Li3WBr6 (Fm-3m)

Li3WBr6 was modelled from Li3WF6 (Fm-3m; itself made from Na3MoF6 by substitution) by replacing F by Br.

Method
We optimised the atoms and lattice with plane-wave PBEsol in VASP, keeping the symmetry. We then ran LAK (VASP) on the result. For comparison we relaxed it with the machine-learned potential PET-MAD-S 1.6.

Computing times, on virtual CPUs of a shared server
Method | k-points | One run
PBEsol (VASP) | 6×6×6 | 2.2 min on 1 CPU
LAK (VASP) | 6×6×6 | 6.6 min on 1 CPU
PET-MAD-S 1.6 | n/a | under 1 s on 1 CPU
One run is the wall time to compute the 10-atom cell from scratch, at fixed geometry with those k-points, plus any analysis of its bands, orbitals and charges, which differs between methods.

A machine-learned potential finds that this structure, once disturbed, distorts and gains at least 206 meV per atom. The density of states is a broadened average over interpolated bands, and can be 20% or more from the value at the Fermi level itself. The formation energy's elemental references include the Br2 molecule.

Properties
Method | Formation energy (eV/atom) | Volume per atom (Å³) | Density of states at E_F (states/eV per atom)
PBEsol | −0.829 | 26.51 | 0.86
PET-MAD-S 1.6 | −0.931 | 27.67 | n/a
LAK | n/a | n/a | 0.94

It has no band gap in PBEsol, and the states at the Fermi level are mainly W d.

Stability
At 0 K, PET-MAD-S 1.6 finds it unstable, with imaginary vibration at the zone centre (down to 163i cm⁻¹).

Structure
The crystal is cubic (Fm-3m). Its primitive cell in extended XYZ format, in Å:
10
Lattice="0 5.0986 5.0986 5.0986 0 5.0986 5.0986 5.0986 0" pbc="T T T"
Li 2.549 2.549 2.549
Li 7.648 7.648 7.648
Li 5.099 5.099 5.099
Br 5.099 5.099 2.514
Br 7.683 5.099 5.099
Br 5.099 5.099 7.683
Br 5.099 2.514 5.099
Br 5.099 7.683 5.099
Br 2.514 5.099 5.099
W 0 0 0